Relaxed structures: Nb2C

In Nb2C, one Nb atom in 18 was replaced by Cu, In or Sn. All runs used one cell of 27 atoms, in which the atoms and the lattice relaxed.

Nb2C (P-3m1), relaxed in r2SCAN+D3(BJ):
{"group": "P-3m1", "cell": {"a": 3.119, "c": 4.961}, "sites": [["C", "1a", 0, 0, 0], ["Nb", "2d", "1/3", "2/3", 0.2516]]}

Cu substituting for Nb in Nb2C (P-3m1), 1 in 18, relaxed in r2SCAN:
{"group": "R3m", "cell": {"a": 9.373, "c": 14.86}, "sites": [["C", "9b", 0.2191, 0.4383, 0.7813], ["C", "9b", 0.2214, 0.4428, 0.1105], ["C", "9b", 0.2216, 0.4433, 0.4428], ["Cu", "3a", 0, 0, 0.028], ["Nb", "3a", 0, 0, 0.3625], ["Nb", "3a", 0, 0, 0.6917], ["Nb", "9b", 0.1081, 0.2163, 0.8625], ["Nb", "9b", 0.1099, 0.2197, 0.1937], ["Nb", "9b", 0.1104, 0.5552, 0.1936], ["Nb", "18c", 0.0058, 0.338, 0.6941]]}

Cu substituting for Nb in Nb2C (P-3m1), 1 in 18, relaxed in PBEsol:
{"group": "R3m", "cell": {"a": 9.302, "c": 14.744}, "sites": [["C", "9b", 0.2196, 0.4392, 0.7808], ["C", "9b", 0.2214, 0.4427, 0.1105], ["C", "9b", 0.2216, 0.4432, 0.4427], ["Cu", "3a", 0, 0, 0.0302], ["Nb", "3a", 0, 0, 0.3625], ["Nb", "3a", 0, 0, 0.6917], ["Nb", "9b", 0.1081, 0.2162, 0.8624], ["Nb", "9b", 0.11, 0.2199, 0.1938], ["Nb", "9b", 0.1108, 0.5554, 0.1934], ["Nb", "18c", 0.0055, 0.3377, 0.6941]]}

Cu substituting for Nb in Nb2C (P-3m1), 1 in 18, relaxed in r2SCAN+D3(BJ):
{"group": "R3m", "cell": {"a": 9.331, "c": 14.792}, "sites": [["C", "9b", 0.2193, 0.4387, 0.7813], ["C", "9b", 0.2214, 0.4428, 0.1105], ["C", "9b", 0.2216, 0.4432, 0.4428], ["Cu", "3a", 0, 0, 0.0283], ["Nb", "3a", 0, 0, 0.3623], ["Nb", "3a", 0, 0, 0.6914], ["Nb", "9b", 0.1081, 0.2163, 0.8627], ["Nb", "9b", 0.11, 0.2199, 0.1942], ["Nb", "9b", 0.1103, 0.5552, 0.1937], ["Nb", "18c", 0.0059, 0.3382, 0.6938]]}

Cu substituting for Nb in Nb2C (P-3m1), 1 in 18, relaxed in HSE06:
{"group": "R3m", "cell": {"a": 9.326, "c": 14.808}, "sites": [["C", "9b", 0.2186, 0.4372, 0.7816], ["C", "9b", 0.2215, 0.443, 0.1107], ["C", "9b", 0.2217, 0.4433, 0.4428], ["Cu", "3a", 0, 0, 0.0275], ["Nb", "3a", 0, 0, 0.3632], ["Nb", "3a", 0, 0, 0.692], ["Nb", "9b", 0.108, 0.216, 0.8619], ["Nb", "9b", 0.1098, 0.2197, 0.1933], ["Nb", "9b", 0.1099, 0.555, 0.1933], ["Nb", "18c", 0.0055, 0.3379, 0.6945]]}

In substituting for Nb in Nb2C (P-3m1), 1 in 18, relaxed in r2SCAN:
{"group": "R3m", "cell": {"a": 9.424, "c": 14.989}, "sites": [["C", "9b", 0.2175, 0.4349, 0.7827], ["C", "9b", 0.2219, 0.4439, 0.1119], ["C", "9b", 0.2221, 0.4442, 0.4433], ["In", "3a", 0, 0, 0.0119], ["Nb", "3a", 0, 0, 0.3644], ["Nb", "3a", 0, 0, 0.6923], ["Nb", "9b", 0.11, 0.22, 0.1943], ["Nb", "9b", 0.1103, 0.2205, 0.8593], ["Nb", "9b", 0.1104, 0.5552, 0.1948], ["Nb", "18c", 0.0003, 0.3311, 0.0288]]}

In substituting for Nb in Nb2C (P-3m1), 1 in 18, relaxed in PBEsol:
{"group": "R3m", "cell": {"a": 9.354, "c": 14.883}, "sites": [["C", "9b", 0.2176, 0.4352, 0.4491], ["C", "9b", 0.2219, 0.4437, 0.7787], ["C", "9b", 0.2221, 0.4441, 0.1099], ["In", "3a", 0, 0, 0.6791], ["Nb", "3a", 0, 0, 0.0313], ["Nb", "3a", 0, 0, 0.3591], ["Nb", "9b", 0.11, 0.22, 0.861], ["Nb", "9b", 0.11, 0.2201, 0.5259], ["Nb", "9b", 0.1104, 0.5552, 0.8612], ["Nb", "18c", 0.0004, 0.3313, 0.6955]]}

In substituting for Nb in Nb2C (P-3m1), 1 in 18, relaxed in r2SCAN+D3(BJ):
{"group": "R3m", "cell": {"a": 9.384, "c": 14.921}, "sites": [["C", "9b", 0.2175, 0.4351, 0.7828], ["C", "9b", 0.2219, 0.4438, 0.1119], ["C", "9b", 0.2221, 0.4442, 0.4432], ["In", "3a", 0, 0, 0.0123], ["Nb", "3a", 0, 0, 0.3642], ["Nb", "3a", 0, 0, 0.6919], ["Nb", "9b", 0.1101, 0.2202, 0.1948], ["Nb", "9b", 0.1102, 0.5551, 0.1949], ["Nb", "9b", 0.1102, 0.2205, 0.8595], ["Nb", "18c", 0.0004, 0.3309, 0.0284]]}

In substituting for Nb in Nb2C (P-3m1), 1 in 18, relaxed in HSE06:
{"group": "R3m", "cell": {"a": 9.372, "c": 14.924}, "sites": [["C", "9b", 0.2173, 0.4347, 0.4492], ["C", "9b", 0.222, 0.444, 0.7786], ["C", "9b", 0.2222, 0.4444, 0.1101], ["In", "3a", 0, 0, 0.6787], ["Nb", "3a", 0, 0, 0.0315], ["Nb", "3a", 0, 0, 0.3593], ["Nb", "9b", 0.11, 0.22, 0.8603], ["Nb", "9b", 0.1102, 0.2204, 0.5259], ["Nb", "9b", 0.1102, 0.5551, 0.8612], ["Nb", "18c", 0.0005, 0.3312, 0.6958]]}

Sn substituting for Nb in Nb2C (P-3m1), 1 in 18, relaxed in r2SCAN:
{"group": "R3m", "cell": {"a": 9.411, "c": 15.008}, "sites": [["C", "9b", 0.2186, 0.4372, 0.448], ["C", "9b", 0.2217, 0.1108, 0.4438], ["C", "9b", 0.222, 0.4439, 0.7788], ["Nb", "3a", 0, 0, 0.0307], ["Nb", "3a", 0, 0, 0.3595], ["Nb", "9b", 0.1097, 0.2195, 0.8615], ["Nb", "9b", 0.1106, 0.5553, 0.8618], ["Nb", "9b", 0.1108, 0.5554, 0.1928], ["Nb", "18c", 0.0003, 0.3315, 0.6958], ["Sn", "3a", 0, 0, 0.6749]]}

Sn substituting for Nb in Nb2C (P-3m1), 1 in 18, relaxed in PBEsol:
{"group": "R3m", "cell": {"a": 9.344, "c": 14.909}, "sites": [["C", "9b", 0.2188, 0.4376, 0.781], ["C", "9b", 0.2217, 0.1109, 0.7771], ["C", "9b", 0.2219, 0.4439, 0.1124], ["Nb", "3a", 0, 0, 0.3645], ["Nb", "3a", 0, 0, 0.6931], ["Nb", "9b", 0.1096, 0.2192, 0.1948], ["Nb", "9b", 0.1106, 0.5553, 0.195], ["Nb", "9b", 0.1109, 0.5554, 0.5258], ["Nb", "18c", 0.0004, 0.3317, 0.0293], ["Sn", "3a", 0, 0, 0.0081]]}

Sn substituting for Nb in Nb2C (P-3m1), 1 in 18, relaxed in r2SCAN+D3(BJ):
{"group": "R3m", "cell": {"a": 9.374, "c": 14.938}, "sites": [["C", "9b", 0.2187, 0.4373, 0.4479], ["C", "9b", 0.2217, 0.1108, 0.4437], ["C", "9b", 0.222, 0.4439, 0.7789], ["Nb", "3a", 0, 0, 0.0307], ["Nb", "3a", 0, 0, 0.3592], ["Nb", "9b", 0.1097, 0.2194, 0.8618], ["Nb", "9b", 0.1104, 0.5552, 0.8621], ["Nb", "9b", 0.1109, 0.5554, 0.1929], ["Nb", "18c", 0.0005, 0.3316, 0.6955], ["Sn", "3a", 0, 0, 0.6752]]}

Sn substituting for Nb in Nb2C (P-3m1), 1 in 18, relaxed in HSE06:
{"group": "R3m", "cell": {"a": 9.357, "c": 14.941}, "sites": [["C", "9b", 0.2185, 0.437, 0.7812], ["C", "9b", 0.2216, 0.1108, 0.7772], ["C", "9b", 0.222, 0.4441, 0.1121], ["Nb", "3a", 0, 0, 0.3643], ["Nb", "3a", 0, 0, 0.6931], ["Nb", "9b", 0.1098, 0.2196, 0.1943], ["Nb", "9b", 0.1104, 0.5552, 0.1949], ["Nb", "9b", 0.1111, 0.5555, 0.5261], ["Nb", "18c", 0.0003, 0.3315, 0.0294], ["Sn", "3a", 0, 0, 0.0084]]}
